Relaxed structures: W

A uniaxial stress strained pure W along [111]. Positive strain is tensile. The atoms and the rest of the lattice relaxed, so that the only stress is the imposed one.

W (Im-3m), relaxed in WC (GPAW):
{"group": "Im-3m", "cell": {"a": 3.161}, "sites": [["W", "2a", 0, 0, 0]]}

W (Im-3m), relaxed in SCAN+rVV10 (VASP):
{"group": "Im-3m", "cell": {"a": 3.149}, "sites": [["W", "2a", 0, 0, 0]]}

W (Im-3m), -0.75% uniaxial strain along [111], relaxed in r2SCAN (VASP):
{"group": "R-3m", "cell": {"a": 4.496, "c": 2.727}, "sites": [["W", "3a", 0, 0, 0]]}

W (Im-3m), -0.75% uniaxial strain along [111], relaxed in PBEsol (Quantum ESPRESSO):
{"group": "R-3m", "cell": {"a": 4.47, "c": 2.711}, "sites": [["W", "3a", 0, 0, 0]]}

W (Im-3m), -0.75% uniaxial strain along [111], relaxed in WC (GPAW):
{"group": "R-3m", "cell": {"a": 4.479, "c": 2.717}, "sites": [["W", "3a", 0, 0, 0]]}

W (Im-3m), -0.75% uniaxial strain along [111], relaxed in SCAN+rVV10 (VASP):
{"group": "R-3m", "cell": {"a": 4.463, "c": 2.707}, "sites": [["W", "3a", 0, 0, 0]]}

W (Im-3m), -1.5% uniaxial strain along [111], relaxed in r2SCAN (VASP):
{"group": "R-3m", "cell": {"a": 4.505, "c": 2.706}, "sites": [["W", "3a", 0, 0, 0]]}

W (Im-3m), -1.5% uniaxial strain along [111], relaxed in PBEsol (Quantum ESPRESSO):
{"group": "R-3m", "cell": {"a": 4.479, "c": 2.69}, "sites": [["W", "3a", 0, 0, 0]]}

W (Im-3m), -1.5% uniaxial strain along [111], relaxed in WC (GPAW):
{"group": "R-3m", "cell": {"a": 4.489, "c": 2.696}, "sites": [["W", "3a", 0, 0, 0]]}

W (Im-3m), -1.5% uniaxial strain along [111], relaxed in SCAN+rVV10 (VASP):
{"group": "R-3m", "cell": {"a": 4.473, "c": 2.686}, "sites": [["W", "3a", 0, 0, 0]]}

W (Im-3m), -2.25% uniaxial strain along [111], relaxed in r2SCAN (VASP):
{"group": "R-3m", "cell": {"a": 4.516, "c": 2.686}, "sites": [["W", "3a", 0, 0, 0]]}

W (Im-3m), -2.25% uniaxial strain along [111], relaxed in PBEsol (Quantum ESPRESSO):
{"group": "R-3m", "cell": {"a": 4.489, "c": 2.67}, "sites": [["W", "3a", 0, 0, 0]]}

W (Im-3m), -2.25% uniaxial strain along [111], relaxed in WC (GPAW):
{"group": "R-3m", "cell": {"a": 4.499, "c": 2.676}, "sites": [["W", "3a", 0, 0, 0]]}

W (Im-3m), -2.25% uniaxial strain along [111], relaxed in SCAN+rVV10 (VASP):
{"group": "R-3m", "cell": {"a": 4.484, "c": 2.666}, "sites": [["W", "3a", 0, 0, 0]]}

W (Im-3m), -2.25% uniaxial strain along [111], other dimensions held, relaxed in r2SCAN (VASP):
{"group": "R-3m", "cell": {"a": 4.487, "c": 2.686}, "sites": [["W", "3a", 0, 0, 0]]}

W (Im-3m), -2.25% uniaxial strain along [111], other dimensions held, relaxed in PBEsol (Quantum ESPRESSO):
{"group": "R-3m", "cell": {"a": 4.46, "c": 2.67}, "sites": [["W", "3a", 0, 0, 0]]}

W (Im-3m), -2.25% uniaxial strain along [111], other dimensions held, relaxed in WC (GPAW):
{"group": "R-3m", "cell": {"a": 4.47, "c": 2.676}, "sites": [["W", "3a", 0, 0, 0]]}

W (Im-3m), -2.25% uniaxial strain along [111], other dimensions held, relaxed in SCAN+rVV10 (VASP):
{"group": "R-3m", "cell": {"a": 4.453, "c": 2.666}, "sites": [["W", "3a", 0, 0, 0]]}
